Relaxed structures: Sc3Se2S2

Films of Sc3Se2S2 with (110) faces were cut to different thicknesses. Each has the bulk's composition, and bare surfaces. Indices refer to the conventional cell of the ordered crystal (C2/m). The in-plane lattice was held at the bulk's, and all atoms relaxed.

The (110) surface of Sc3Se2S2 (C2/m), 3.5 Å film, relaxed in r2SCAN (VASP):
7
Lattice="6.5813 -0.0089 0 -1.0074 6.3749 0 0 0 15.623" pbc="T T F"
S 6.03 0.933 6.426
Se 3.287 3.845 7.029
Sc 1.145 2.37 7.559
Sc 5.575 5.277 7.811
Sc 4.432 1.818 8.064
Se 2.29 0.343 8.594
S -0.453 3.255 9.197

The (110) surface of Sc3Se2S2 (C2/m), 3.5 Å film, relaxed in PBEsol (GPAW):
7
Lattice="6.4651 0.0005 0 -0.9806 6.2745 0 0 0 15.623" pbc="T T F"
S 5.884 0.928 6.425
Se 3.226 3.844 7.069
Sc 1.132 2.31 7.532
Sc 5.484 5.203 7.811
Sc 4.352 1.821 8.091
Se 2.258 0.286 8.554
S -0.4 3.203 9.198

The (110) surface of Sc3Se2S2 (C2/m), 7.0 Å film, relaxed in r2SCAN (VASP):
14
Lattice="6.5813 -0.0089 0 -1.0074 6.3749 0 0 0 19.1354" pbc="T T F"
S 5.863 0.901 6.482
Se 3.43 3.688 6.976
Sc 1.249 2.236 7.187
Sc 5.401 5.304 7.89
Se 2.249 0.209 8.341
Sc 4.495 1.771 8.484
S 0.016 3.262 9.081
S 4.555 6.212 10.054
Sc 1.083 1.327 10.652
Se 3.329 2.889 10.794
Sc 5.751 4.161 11.246
Sc 4.33 0.863 11.949
Se 1.141 5.786 12.159
S -0.284 2.198 12.654

The (110) surface of Sc3Se2S2 (C2/m), 7.0 Å film, relaxed in PBEsol (GPAW):
14
Lattice="6.4651 0.0005 0 -0.9806 6.2745 0 0 0 19.1354" pbc="T T F"
S 5.733 0.896 6.508
Se 3.361 3.666 7.019
Sc 1.232 2.18 7.204
Sc 5.327 5.235 7.915
Se 2.234 0.17 8.348
Sc 4.419 1.77 8.523
S 0.051 3.215 9.092
S 4.453 6.118 10.044
Sc 1.065 1.289 10.613
Se 3.25 2.888 10.788
Sc 5.641 4.098 11.22
Sc 4.252 0.879 11.932
Se 1.143 5.667 12.117
S -0.249 2.162 12.628
